Relaxed structures: Tl2As2SnS6

In Tl2As2SnS6, every Sn atom was replaced by Ti or Hf. Each began in the structure of Tl2As2SnS6, and the atoms and the lattice relaxed within its symmetry.

Tl2As2SnS6 (P-3), relaxed in PBE (VASP):
{"group": "P-3", "cell": {"a": 6.765, "c": 7.501}, "sites": [["As", "2d", "1/3", "2/3", 0.0693], ["S", "6g", 0.1097, 0.3366, 0.2215], ["Sn", "1a", 0, 0, 0], ["Tl", "2d", "1/3", "2/3", 0.6199]]}

Tl2As2SnS6 (P-3), relaxed in PW91 (GPAW):
{"group": "P-3", "cell": {"a": 6.754, "c": 7.456}, "sites": [["As", "2d", "1/3", "2/3", 0.0679], ["S", "6g", 0.106, 0.3364, 0.2218], ["Sn", "1a", 0, 0, 0], ["Tl", "2d", "1/3", "2/3", 0.6163]]}

Tl2As2SnS6 (P-3), relaxed in optB88-vdW (SIESTA):
{"group": "P-3", "cell": {"a": 6.819, "c": 7.311}, "sites": [["As", "2d", "1/3", "2/3", 0.0692], ["S", "6g", 0.1067, 0.3343, 0.2319], ["Sn", "1a", 0, 0, 0], ["Tl", "2d", "1/3", "2/3", 0.6099]]}

Tl2As2TiS6 (P-3), relaxed in PW91 (GPAW):
{"group": "P-3", "cell": {"a": 6.592, "c": 7.378}, "sites": [["As", "2d", "1/3", "2/3", 0.0501], ["S", "6g", 0.0787, 0.3273, 0.2019], ["Ti", "1a", 0, 0, 0], ["Tl", "2d", "1/3", "2/3", 0.5876]]}

Tl2As2TiS6 (P-3), relaxed in optB88-vdW (SIESTA):
{"group": "P-3", "cell": {"a": 6.633, "c": 7.29}, "sites": [["As", "2d", "1/3", "2/3", 0.0479], ["S", "6g", 0.0802, 0.3232, 0.2079], ["Ti", "1a", 0, 0, 0], ["Tl", "2d", "1/3", "2/3", 0.58]]}

Tl2As2HfS6 (P-3), relaxed in PW91 (GPAW):
{"group": "P-3", "cell": {"a": 6.73, "c": 7.442}, "sites": [["As", "2d", "1/3", "2/3", 0.0568], ["Hf", "1a", 0, 0, 0], ["S", "6g", 0.0822, 0.3355, 0.2086], ["Tl", "2d", "1/3", "2/3", 0.5909]]}

Tl2As2HfS6 (P-3), relaxed in optB88-vdW (SIESTA):
{"group": "P-3", "cell": {"a": 6.755, "c": 7.336}, "sites": [["As", "2d", "1/3", "2/3", 0.054], ["Hf", "1a", 0, 0, 0], ["S", "6g", 0.0828, 0.3308, 0.2144], ["Tl", "2d", "1/3", "2/3", 0.5838]]}
